Computed properties of Mg3Zn3S4Se2 (Cm)

Mg3Zn3S4Se2 was derived from Mg3Cd3S4Se2 (Cm; itself made from CdS by substitution) by replacing Cd by Zn.

How was it computed?
PBEsol: plane-wave DFT (VASP), gave the structure
PBE0@PBE: hybrid DFT (GPAW), at the PBEsol geometry
SevenNet-l3i5: machine-learned potential, relaxed for itself

Computing times, on virtual CPUs of a shared server
Method | k-points | One run
PBEsol (VASP) | 8×8×3 | not given
GLLB-SC (GPAW) | 8×8×3 | 3.5 min on 4 CPUs
PBE0@PBE (GPAW) | 4×4×2 | 7.2 min on 4 CPUs
SevenNet-l3i5 | n/a | under 1 s on 1 CPU
One run is the wall time to compute the 12-atom cell from scratch, at fixed geometry with those k-points, plus any analysis of its bands, orbitals and charges, which differs between methods.

A machine-learned potential finds that this structure, once disturbed, distorts and gains at least 17 meV per atom. The formation energy's elemental references include the S8 molecule.

What does the calculation predict?
Band gap (eV): PBEsol gives 1.47, PBE0@PBE gives 3.18
Formation energy (eV/atom): PBEsol gives −0.928, SevenNet-l3i5 gives −0.913
Volume per atom (Å³): PBEsol gives 18.88, SevenNet-l3i5 gives 19.82
Harmonic-mean hole mass (m_e): PBEsol gives 0.59

In PBEsol the gap is indirect; the valence edge is mainly Se p; the conduction edge is mainly Zn s and S s. Local-orbital WC in the program SIESTA disagrees on the band gap, giving 0.61 eV.

What is known of its stability?
At 0 K, SevenNet-l3i5 finds it unstable, with imaginary vibration at the zone centre (down to 58i cm⁻¹).

Where are the atoms?
The crystal is monoclinic (Cm). Its primitive cell in extended XYZ format, in Å:
12
Lattice="-1.8712 -2.4832 6.0687 1.8712 -2.4832 6.0687 0 9.9726 0.0065" pbc="T T T"
Mg 0 0.141 8.035
Mg 0 5.06 4.153
Mg 0 4.95 8.249
S 0 2.879 0.117
S 0 2.126 3.801
S 0 2.514 8.633
S 0 7.736 4.051
Se 0 7.21 0.112
Se 0 -2.446 7.58
Zn 0 4.87 12.086
Zn 0 -0.049 4.699
Zn 0 0.033 11.353